Relaxed structures: Li7SbO6

Shear strain was applied to Li7SbO6 between [1-100] and [11-20]. The strain is the decrease of the right angle between them, in hundredths of a radian. Only the atoms relaxed in the strained cells.

Li7SbO6 (R3), +1.2% shear strain between [1-100] and [11-20], relaxed in PBEsol (VASP):
14
Lattice="-1.5885 2.7706 -4.8413 3.2103 0.0193 -4.8413 -1.6219 -2.7899 -4.8413" pbc="T T T"
Li 0.013 -0.009 -9.503
O 0.267 -1.797 -8.509
O -1.693 0.646 -8.524
O 1.438 1.147 -8.521
Li -1.536 -1.261 -8.025
Li 1.843 -0.692 -8.026
Li -0.312 1.948 -8.043
Li 0.238 -1.674 -6.497
Li -1.568 0.616 -6.508
Li 1.336 1.066 -6.517
O -1.663 -1.179 -6.052
O 1.829 -0.815 -6.055
O -0.192 2.005 -6.071
Sb -0.001 -0.001 -0.022

Li7SbO6 (R3), +2.4% shear strain between [1-100] and [11-20], relaxed in PBEsol (VASP):
14
Lattice="-1.5718 2.761 -4.8413 3.2103 0.0385 -4.8413 -1.6385 -2.7995 -4.8413" pbc="T T T"
Li 0.027 -0.018 -9.503
O 0.259 -1.793 -8.5
O -1.688 0.63 -8.53
O 1.455 1.153 -8.525
Li -0.305 1.946 -8.055
Li -1.542 -1.27 -8.019
Li 1.838 -0.686 -8.021
Li 0.228 -1.671 -6.487
Li -1.56 0.609 -6.508
Li 1.344 1.079 -6.527
O 1.819 -0.796 -6.051
O -0.188 2.001 -6.083
O -1.684 -1.183 -6.044
Sb -0.003 -0.002 -0.023

Li7SbO6 (R3), +3.6% shear strain between [1-100] and [11-20], relaxed in PBEsol (VASP):
14
Lattice="-1.5551 2.7513 -4.8413 3.2103 0.0578 -4.8413 -1.6552 -2.8091 -4.8413" pbc="T T T"
Li 0.04 -0.025 -9.503
O 0.25 -1.789 -8.491
O -1.683 0.614 -8.536
O 1.471 1.16 -8.528
Li -0.297 1.944 -8.067
Li -1.548 -1.279 -8.012
Li 1.832 -0.679 -8.015
Li 0.218 -1.669 -6.477
Li -1.552 0.601 -6.508
Li 1.352 1.092 -6.535
O -0.184 1.998 -6.095
O -1.706 -1.187 -6.037
O 1.81 -0.777 -6.046
Sb -0.004 -0.003 -0.023
